Cubic HfFeIrCd from first principles

This crystal was derived from TiFeIrZn (F-43m) by replacing Ti by Hf, then replacing Zn by Cd.

The geometry is from r2SCAN (our DFT code, 500 eV cutoff) under symmetry constraints. Single-point runs followed with PBEsol+SOC (VASP). Values from the hybrid HSE06 (our DFT code) and PBEsol (our DFT code) follow a separate relaxation.

Computing times, on virtual CPUs of a shared AMD EPYC server
Method | k-points | One run
r2SCAN (our DFT code) | 10×10×10 | 55 s on 1 CPU
r2SCAN (GPAW) | 10×10×10 | not given
PBEsol (our DFT code) | 10×10×10 | 39 s on 1 CPU
PBEsol+SOC (VASP) | 10×10×10 | not given
TM (VASP) | 10×10×10 | not given
r2SCAN+rVV10 (our DFT code) | 10×10×10 | 37 s on 1 CPU
HISS (our DFT code) | 8×8×8 | 54 s on 8 CPUs
HSE06 (our DFT code) | 8×8×8 | 60 s on 8 CPUs
PBEsol+DMFT (w2dynamics) | 16×16×16 | not given
One run is the wall time to compute the 4-atom cell from scratch, at fixed geometry with those k-points, plus any analysis of its bands, orbitals and charges, which differs between methods. DMFT's k-points and times are for primitive cells, which can have fewer atoms, and one run covers its bands and all the iterations of its loop.

r2SCAN tends to overstate a metal's moments. HSE06 tends to make a metal's bands too wide and its moments too large, so a GGA is often nearer to measurement. The density of states is a broadened average over interpolated bands, and can be 20% or more from the value at the Fermi level itself. Bulk HfFeIrCd was computed with parallel spins. At its relaxed geometry under PBEsol, the lower of two antiparallel starts ends about 25 meV per magnetic atom lower, so the moment, gap and stability given are not the ground state's. That test may not hold for r2SCAN, which finds much larger moments. A review of the runs doubts the highest phonon at Γ from r2SCAN (our DFT code) and HSE06 (our DFT code), as the run may have ended in a false, metastable or unconverged electronic or spin state.

Property | r2SCAN | HSE06 | PBEsol | PBEsol+SOC
Formation energy (eV/atom) | −0.179 | −0.168 | −0.172 | n/a
Spin moment per atom (μB) | 0.52 | 0.59 | 0.24 | 0.39
Volume per atom (Å³) | 16.51 | 16.80 | 15.68 | n/a
Bulk modulus (GPa) | n/a | n/a | 163 | n/a
Density of states at E_F (states/eV per atom) | 1.16 | 0.80 | 1.19 | 1.44
Shear modulus (GPa) | n/a | n/a | 56 | n/a
Highest phonon at Γ (cm⁻¹) | 195 | 193 | 195 | n/a

It has no band gap in r2SCAN. It has none in HISS or HSE06 either. Dynamical mean-field theory (PBEsol+DMFT in w2dynamics; U = 6.6 eV and J = 0.82 eV on Fe d) describes the paramagnet at 600 K. Such results depend on U and J. The paramagnet is a metal whose quasiparticles are damped, so its mass enhancement is rough. It has a mass enhancement of 2.5 and unscreened d moments of up to 1.5 μB.

At 0 K, r2SCAN finds it unstable in this magnetic order, though PBEsol finds no imaginary vibration at the zone centre.

The crystal is cubic, F-43m (No. 216), with a = 6.417 Å. Its sites are Hf 4a (0, 0, 0); Fe 4c (1/4, 1/4, 1/4); Cd 4b (0, 0, 1/2); Ir 4d (1/4, 1/4, 3/4).